Relaxed structures: B4PAsSb2

Hydrostatic pressure was applied to B4PAsSb2. The atoms and the lattice relaxed at each pressure.

B4PAsSb2 (Pmm2), relaxed in HSE06 (our DFT code):
{"group": "Pmm2", "cell": {"a": 3.487, "b": 3.489, "c": 9.92}, "sites": [["As", "1b", 0, 0.5, 0.1118], ["B", "1a", 0, 0, 0.5022], ["B", "1a", 0, 0, 0.9925], ["B", "1d", 0.5, 0.5, 0.2284], ["B", "1d", 0.5, 0.5, 0.7771], ["P", "1c", 0.5, 0, 0.8838], ["Sb", "1b", 0, 0.5, 0.638], ["Sb", "1c", 0.5, 0, 0.3663]]}

B4PAsSb2 (Pmm2), relaxed in rev-vdW-DF2 (VASP):
{"group": "Pmm2", "cell": {"a": 3.509, "b": 3.512, "c": 9.992}, "sites": [["As", "1b", 0, 0.5, 0.1111], ["B", "1a", 0, 0, 0.5024], ["B", "1a", 0, 0, 0.9917], ["B", "1d", 0.5, 0.5, 0.2276], ["B", "1d", 0.5, 0.5, 0.7785], ["P", "1c", 0.5, 0, 0.884], ["Sb", "1b", 0, 0.5, 0.6386], ["Sb", "1c", 0.5, 0, 0.366]]}

B4PAsSb2 (Pmm2), relaxed in rSCAN (VASP):
{"group": "Pmm2", "cell": {"a": 3.499, "b": 3.502, "c": 9.96}, "sites": [["As", "1b", 0, 0.5, 0.1116], ["B", "1a", 0, 0, 0.5023], ["B", "1a", 0, 0, 0.9922], ["B", "1d", 0.5, 0.5, 0.2279], ["B", "1d", 0.5, 0.5, 0.7778], ["P", "1c", 0.5, 0, 0.8839], ["Sb", "1b", 0, 0.5, 0.6382], ["Sb", "1c", 0.5, 0, 0.3661]]}

B4PAsSb2 (Pmm2), at 2 GPa, relaxed in HSE06 (our DFT code):
{"group": "Pmm2", "cell": {"a": 3.469, "b": 3.471, "c": 9.873}, "sites": [["As", "1b", 0, 0.5, 0.1117], ["B", "1a", 0, 0, 0.5023], ["B", "1a", 0, 0, 0.9924], ["B", "1d", 0.5, 0.5, 0.2282], ["B", "1d", 0.5, 0.5, 0.7774], ["P", "1c", 0.5, 0, 0.8838], ["Sb", "1b", 0, 0.5, 0.6381], ["Sb", "1c", 0.5, 0, 0.3662]]}

B4PAsSb2 (Pmm2), at 2 GPa, relaxed in PBEsol (our DFT code):
{"group": "Pmm2", "cell": {"a": 3.465, "b": 3.468, "c": 9.86}, "sites": [["As", "1b", 0, 0.5, 0.1112], ["B", "1a", 0, 0, 0.5024], ["B", "1a", 0, 0, 0.9919], ["B", "1d", 0.5, 0.5, 0.2275], ["B", "1d", 0.5, 0.5, 0.7785], ["P", "1c", 0.5, 0, 0.8841], ["Sb", "1b", 0, 0.5, 0.6386], ["Sb", "1c", 0.5, 0, 0.3659]]}

B4PAsSb2 (Pmm2), at 2 GPa, relaxed in r2SCAN (our DFT code):
{"group": "Pmm2", "cell": {"a": 3.481, "b": 3.484, "c": 9.907}, "sites": [["As", "1b", 0, 0.5, 0.1117], ["B", "1a", 0, 0, 0.5022], ["B", "1a", 0, 0, 0.9924], ["B", "1d", 0.5, 0.5, 0.2281], ["B", "1d", 0.5, 0.5, 0.7775], ["P", "1c", 0.5, 0, 0.8839], ["Sb", "1b", 0, 0.5, 0.6381], ["Sb", "1c", 0.5, 0, 0.3661]]}

B4PAsSb2 (Pmm2), at 2 GPa, relaxed in rSCAN (VASP):
{"group": "Pmm2", "cell": {"a": 3.481, "b": 3.483, "c": 9.911}, "sites": [["As", "1b", 0, 0.5, 0.1114], ["B", "1a", 0, 0, 0.5023], ["B", "1a", 0, 0, 0.9921], ["B", "1d", 0.5, 0.5, 0.2277], ["B", "1d", 0.5, 0.5, 0.7781], ["P", "1c", 0.5, 0, 0.884], ["Sb", "1b", 0, 0.5, 0.6383], ["Sb", "1c", 0.5, 0, 0.366]]}

B4PAsSb2 (Pmm2), at 2 GPa, relaxed in LDA (CP2K):
{"group": "Pmm2", "cell": {"a": 3.444, "b": 3.447, "c": 9.788}, "sites": [["As", "1b", 0, 0.5, 0.1115], ["B", "1a", 0, 0, 0.5022], ["B", "1a", 0, 0, 0.9921], ["B", "1d", 0.5, 0.5, 0.2281], ["B", "1d", 0.5, 0.5, 0.7779], ["P", "1c", 0.5, 0, 0.8841], ["Sb", "1b", 0, 0.5, 0.6383], ["Sb", "1c", 0.5, 0, 0.3658]]}

B4PAsSb2 (Pmm2), at 4 GPa, relaxed in HSE06 (our DFT code):
{"group": "Pmm2", "cell": {"a": 3.453, "b": 3.455, "c": 9.828}, "sites": [["As", "1b", 0, 0.5, 0.1116], ["B", "1a", 0, 0, 0.5023], ["B", "1a", 0, 0, 0.9923], ["B", "1d", 0.5, 0.5, 0.228], ["B", "1d", 0.5, 0.5, 0.7777], ["P", "1c", 0.5, 0, 0.8839], ["Sb", "1b", 0, 0.5, 0.6382], ["Sb", "1c", 0.5, 0, 0.3661]]}

B4PAsSb2 (Pmm2), at 4 GPa, relaxed in PBEsol (our DFT code):
{"group": "Pmm2", "cell": {"a": 3.448, "b": 3.451, "c": 9.814}, "sites": [["As", "1b", 0, 0.5, 0.1111], ["B", "1a", 0, 0, 0.5024], ["B", "1a", 0, 0, 0.9918], ["B", "1d", 0.5, 0.5, 0.2273], ["B", "1d", 0.5, 0.5, 0.7788], ["P", "1c", 0.5, 0, 0.8841], ["Sb", "1b", 0, 0.5, 0.6387], ["Sb", "1c", 0.5, 0, 0.3658]]}

B4PAsSb2 (Pmm2), at 4 GPa, relaxed in r2SCAN (our DFT code):
{"group": "Pmm2", "cell": {"a": 3.464, "b": 3.467, "c": 9.86}, "sites": [["As", "1b", 0, 0.5, 0.1116], ["B", "1a", 0, 0, 0.5023], ["B", "1a", 0, 0, 0.9923], ["B", "1d", 0.5, 0.5, 0.2279], ["B", "1d", 0.5, 0.5, 0.7778], ["P", "1c", 0.5, 0, 0.884], ["Sb", "1b", 0, 0.5, 0.6382], ["Sb", "1c", 0.5, 0, 0.366]]}

B4PAsSb2 (Pmm2), at 4 GPa, relaxed in rSCAN (VASP):
{"group": "Pmm2", "cell": {"a": 3.463, "b": 3.466, "c": 9.865}, "sites": [["As", "1b", 0, 0.5, 0.1113], ["B", "1a", 0, 0, 0.5023], ["B", "1a", 0, 0, 0.992], ["B", "1d", 0.5, 0.5, 0.2274], ["B", "1d", 0.5, 0.5, 0.7784], ["P", "1c", 0.5, 0, 0.8841], ["Sb", "1b", 0, 0.5, 0.6384], ["Sb", "1c", 0.5, 0, 0.3659]]}

B4PAsSb2 (Pmm2), at 4 GPa, relaxed in LDA (CP2K):
{"group": "Pmm2", "cell": {"a": 3.427, "b": 3.431, "c": 9.742}, "sites": [["As", "1b", 0, 0.5, 0.1114], ["B", "1a", 0, 0, 0.5022], ["B", "1a", 0, 0, 0.992], ["B", "1d", 0.5, 0.5, 0.2279], ["B", "1d", 0.5, 0.5, 0.7782], ["P", "1c", 0.5, 0, 0.8842], ["Sb", "1b", 0, 0.5, 0.6384], ["Sb", "1c", 0.5, 0, 0.3658]]}

B4PAsSb2 (Pmm2), at 6 GPa, relaxed in HSE06 (our DFT code):
{"group": "Pmm2", "cell": {"a": 3.437, "b": 3.44, "c": 9.785}, "sites": [["As", "1b", 0, 0.5, 0.1115], ["B", "1a", 0, 0, 0.5023], ["B", "1a", 0, 0, 0.9922], ["B", "1d", 0.5, 0.5, 0.2278], ["B", "1d", 0.5, 0.5, 0.778], ["P", "1c", 0.5, 0, 0.8839], ["Sb", "1b", 0, 0.5, 0.6383], ["Sb", "1c", 0.5, 0, 0.366]]}

B4PAsSb2 (Pmm2), at 6 GPa, relaxed in PBEsol (our DFT code):
{"group": "Pmm2", "cell": {"a": 3.432, "b": 3.436, "c": 9.77}, "sites": [["As", "1b", 0, 0.5, 0.1109], ["B", "1a", 0, 0, 0.5024], ["B", "1a", 0, 0, 0.9917], ["B", "1d", 0.5, 0.5, 0.2271], ["B", "1d", 0.5, 0.5, 0.779], ["P", "1c", 0.5, 0, 0.8842], ["Sb", "1b", 0, 0.5, 0.6388], ["Sb", "1c", 0.5, 0, 0.3658]]}

B4PAsSb2 (Pmm2), at 6 GPa, relaxed in rev-vdW-DF2 (VASP):
{"group": "Pmm2", "cell": {"a": 3.455, "b": 3.458, "c": 9.845}, "sites": [["As", "1b", 0, 0.5, 0.1107], ["B", "1a", 0, 0, 0.5025], ["B", "1a", 0, 0, 0.9914], ["B", "1d", 0.5, 0.5, 0.2269], ["B", "1d", 0.5, 0.5, 0.7795], ["P", "1c", 0.5, 0, 0.8842], ["Sb", "1b", 0, 0.5, 0.639], ["Sb", "1c", 0.5, 0, 0.3657]]}

B4PAsSb2 (Pmm2), at 6 GPa, relaxed in rSCAN (VASP):
{"group": "Pmm2", "cell": {"a": 3.447, "b": 3.451, "c": 9.821}, "sites": [["As", "1b", 0, 0.5, 0.1112], ["B", "1a", 0, 0, 0.5024], ["B", "1a", 0, 0, 0.9919], ["B", "1d", 0.5, 0.5, 0.2272], ["B", "1d", 0.5, 0.5, 0.7787], ["P", "1c", 0.5, 0, 0.8841], ["Sb", "1b", 0, 0.5, 0.6386], ["Sb", "1c", 0.5, 0, 0.3658]]}

B4PAsSb2 (Pmm2), at 6 GPa, relaxed in LDA (CP2K):
{"group": "Pmm2", "cell": {"a": 3.412, "b": 3.416, "c": 9.699}, "sites": [["As", "1b", 0, 0.5, 0.1113], ["B", "1a", 0, 0, 0.5023], ["B", "1a", 0, 0, 0.9919], ["B", "1d", 0.5, 0.5, 0.2277], ["B", "1d", 0.5, 0.5, 0.7784], ["P", "1c", 0.5, 0, 0.8842], ["Sb", "1b", 0, 0.5, 0.6385], ["Sb", "1c", 0.5, 0, 0.3657]]}
